Relaxed structures: Ga3As2Sb

The amount of Sn in Ga3As2Sb was varied, by putting it in place of one Ga atom (site 1 of 6) in cells of 36 and 12 atoms. In each cell the atoms and the lattice relaxed.

Ga3As2Sb (P3m1), relaxed in PBEsol+D3 (SIESTA):
{"group": "P3m1", "cell": {"a": 4.12, "c": 20.187}, "sites": [["As", "1a", 0, 0, 0.1317], ["As", "1b", "1/3", "2/3", 0.4519], ["As", "1c", "2/3", "1/3", 0.2917], ["As", "1c", "2/3", "1/3", 0.7918], ["Ga", "1a", 0, 0, 0.0103], ["Ga", "1a", 0, 0, 0.4903], ["Ga", "1b", "1/3", "2/3", 0.3299], ["Ga", "1b", "1/3", "2/3", 0.8301], ["Ga", "1c", "2/3", "1/3", 0.1698], ["Ga", "1c", "2/3", "1/3", 0.6703], ["Sb", "1a", 0, 0, 0.6212], ["Sb", "1b", "1/3", "2/3", 0.961]]}

Sn substituting for Ga (site 1 of 6) in Ga3As2Sb (P3m1), 5.56% Sn, relaxed in r2SCAN (VASP):
{"group": "P31m", "cell": {"a": 7.218, "c": 20.211}, "sites": [["As", "1a", 0, 0, 0.1404], ["As", "2b", "1/3", "2/3", 0.1345], ["As", "3c", 0, 0.3334, 0.4528], ["As", "3c", 0, 0.6664, 0.2943], ["As", "3c", 0, 0.6677, 0.7902], ["Ga", "1a", 0, 0, 0.4883], ["Ga", "2b", "1/3", "2/3", 0.0139], ["Ga", "2b", "1/3", "2/3", 0.4885], ["Ga", "3c", 0, 0.3336, 0.3308], ["Ga", "3c", 0, 0.3341, 0.8245], ["Ga", "3c", 0, 0.6625, 0.1732], ["Ga", "3c", 0, 0.6672, 0.6679], ["Sb", "1a", 0, 0, 0.6202], ["Sb", "2b", "1/3", "2/3", 0.6207], ["Sb", "3c", 0, 0.3524, 0.9578], ["Sn", "1a", 0, 0, 0.0112]]}

Sn substituting for Ga (site 1 of 6) in Ga3As2Sb (P3m1), 5.56% Sn, relaxed in PBE (VASP):
{"group": "P31m", "cell": {"a": 7.314, "c": 20.493}, "sites": [["As", "1a", 0, 0, 0.14], ["As", "2b", "1/3", "2/3", 0.1344], ["As", "3c", 0, 0.3334, 0.4529], ["As", "3c", 0, 0.6664, 0.2942], ["As", "3c", 0, 0.6673, 0.7902], ["Ga", "1a", 0, 0, 0.4885], ["Ga", "2b", "1/3", "2/3", 0.0139], ["Ga", "2b", "1/3", "2/3", 0.4886], ["Ga", "3c", 0, 0.3334, 0.3308], ["Ga", "3c", 0, 0.3337, 0.8248], ["Ga", "3c", 0, 0.6625, 0.173], ["Ga", "3c", 0, 0.6672, 0.6679], ["Sb", "1a", 0, 0, 0.6203], ["Sb", "2b", "1/3", "2/3", 0.6207], ["Sb", "3c", 0, 0.3524, 0.9579], ["Sn", "1a", 0, 0, 0.0108]]}

Sn substituting for Ga (site 1 of 6) in Ga3As2Sb (P3m1), 5.56% Sn, relaxed in PBEsol+D3 (SIESTA):
{"group": "P31m", "cell": {"a": 7.211, "c": 20.171}, "sites": [["As", "1a", 0, 0, 0.1404], ["As", "2b", "1/3", "2/3", 0.135], ["As", "3c", 0, 0.3334, 0.453], ["As", "3c", 0, 0.6663, 0.2946], ["As", "3c", 0, 0.6675, 0.7903], ["Ga", "1a", 0, 0, 0.4884], ["Ga", "2b", "1/3", "2/3", 0.0141], ["Ga", "2b", "1/3", "2/3", 0.4886], ["Ga", "3c", 0, 0.3332, 0.3306], ["Ga", "3c", 0, 0.3338, 0.8248], ["Ga", "3c", 0, 0.6625, 0.173], ["Ga", "3c", 0, 0.6673, 0.6678], ["Sb", "1a", 0, 0, 0.6199], ["Sb", "2b", "1/3", "2/3", 0.6204], ["Sb", "3c", 0, 0.3534, 0.9575], ["Sn", "1a", 0, 0, 0.0104]]}

Sn substituting for Ga (site 1 of 6) in Ga3As2Sb (P3m1), 16.7% Sn, relaxed in r2SCAN (VASP):
12
Lattice="2.0756 -3.5951 0 2.0756 3.5951 0 0 0 21.0112" pbc="T T T"
Sn 0 0 0.285
As 0 0 3.107
Ga 2.076 -1.198 3.876
As 2.076 -1.198 6.325
Ga 2.076 1.198 7.081
As 2.076 1.198 9.55
Ga 0 0 10.311
Sb 0 0 12.971
Ga 2.076 -1.198 13.944
As 2.076 -1.198 16.417
Ga 2.076 1.198 17.125
Sb 2.076 1.198 19.822

Sn substituting for Ga (site 1 of 6) in Ga3As2Sb (P3m1), 16.7% Sn, relaxed in PBE (VASP):
12
Lattice="2.1128 -3.6595 0 2.1128 3.6595 0 0 0 21.1844" pbc="T T T"
Sn 0 0 0.306
As 0 0 3.099
Ga 2.113 -1.22 3.878
As 2.113 -1.22 6.36
Ga 2.113 1.22 7.128
As 2.113 1.22 9.633
Ga 0 0 10.385
Sb 0 0 13.085
Ga 2.113 -1.22 14.058
As 2.113 -1.22 16.575
Ga 2.113 1.22 17.273
Sb 2.113 1.22 20.031

Sn substituting for Ga (site 1 of 6) in Ga3As2Sb (P3m1), 16.7% Sn, relaxed in PBEsol+D3 (SIESTA):
12
Lattice="2.0744 -3.5929 0 2.0744 3.5929 0 0 0 20.9404" pbc="T T T"
Sn 0 0 0.297
As 0 0 3.086
Ga 2.074 -1.198 3.851
As 2.074 -1.198 6.303
Ga 2.074 1.198 7.046
As 2.074 1.198 9.517
Ga 0 0 10.275
Sb 0 0 12.924
Ga 2.074 -1.198 13.897
As 2.074 -1.198 16.373
Ga 2.074 1.198 17.079
Sb 2.074 1.198 19.759
